Relaxed structures: IrRu7

Shear strain was applied to IrRu7 between [110] and [001]. The strain is the decrease of the right angle between them, in hundredths of a radian. Only the atoms relaxed in the strained cells.

IrRu7 (Fm-3m), +0.75% shear strain between [110] and [001], relaxed in r2SCAN (VASP):
{"group": "C2/m", "cell": {"a": 9.269, "b": 5.37, "c": 5.37, "beta": 124.98}, "sites": [["Ir", "2d", 0, 0.5, 0.5], ["Ru", "2a", 0, 0, 0], ["Ru", "2b", 0, 0.5, 0], ["Ru", "2c", 0, 0, 0.5], ["Ru", "4e", 0.25, 0.25, 0], ["Ru", "4f", 0.25, 0.25, 0.5]]}

IrRu7 (Fm-3m), +0.75% shear strain between [110] and [001], relaxed in PBEsol (Quantum ESPRESSO):
{"group": "C2/m", "cell": {"a": 9.212, "b": 5.337, "c": 5.338, "beta": 124.98}, "sites": [["Ir", "2d", 0, 0.5, 0.5], ["Ru", "2a", 0, 0, 0], ["Ru", "2b", 0, 0.5, 0], ["Ru", "2c", 0, 0, 0.5], ["Ru", "4e", 0.25, 0.25, 0], ["Ru", "4f", 0.25, 0.25, 0.5]]}

IrRu7 (Fm-3m), +1.5% shear strain between [110] and [001], relaxed in r2SCAN (VASP):
{"group": "C2/m", "cell": {"a": 9.236, "b": 5.37, "c": 5.37, "beta": 124.69}, "sites": [["Ir", "2d", 0, 0.5, 0.5], ["Ru", "2a", 0, 0, 0], ["Ru", "2b", 0, 0.5, 0], ["Ru", "2c", 0, 0, 0.5], ["Ru", "4e", 0.25, 0.25, 0], ["Ru", "4f", 0.25, 0.25, 0.5]]}

IrRu7 (Fm-3m), +1.5% shear strain between [110] and [001], relaxed in PBEsol (Quantum ESPRESSO):
{"group": "C2/m", "cell": {"a": 9.179, "b": 5.337, "c": 5.338, "beta": 124.69}, "sites": [["Ir", "2d", 0, 0.5, 0.5], ["Ru", "2a", 0, 0, 0], ["Ru", "2b", 0, 0.5, 0], ["Ru", "2c", 0, 0, 0.5], ["Ru", "4e", 0.25, 0.25, 0], ["Ru", "4f", 0.25, 0.25, 0.5]]}

IrRu7 (Fm-3m), +2.25% shear strain between [110] and [001], relaxed in r2SCAN (VASP):
{"group": "C2/m", "cell": {"a": 9.203, "b": 5.37, "c": 5.371, "beta": 124.4}, "sites": [["Ir", "2d", 0, 0.5, 0.5], ["Ru", "2a", 0, 0, 0], ["Ru", "2b", 0, 0.5, 0], ["Ru", "2c", 0, 0, 0.5], ["Ru", "4e", 0.25, 0.25, 0], ["Ru", "4f", 0.25, 0.25, 0.5]]}

IrRu7 (Fm-3m), +2.25% shear strain between [110] and [001], relaxed in PBEsol (Quantum ESPRESSO):
{"group": "C2/m", "cell": {"a": 9.147, "b": 5.337, "c": 5.338, "beta": 124.4}, "sites": [["Ir", "2d", 0, 0.5, 0.5], ["Ru", "2a", 0, 0, 0], ["Ru", "2b", 0, 0.5, 0], ["Ru", "2c", 0, 0, 0.5], ["Ru", "4e", 0.25, 0.25, 0], ["Ru", "4f", 0.25, 0.25, 0.5]]}
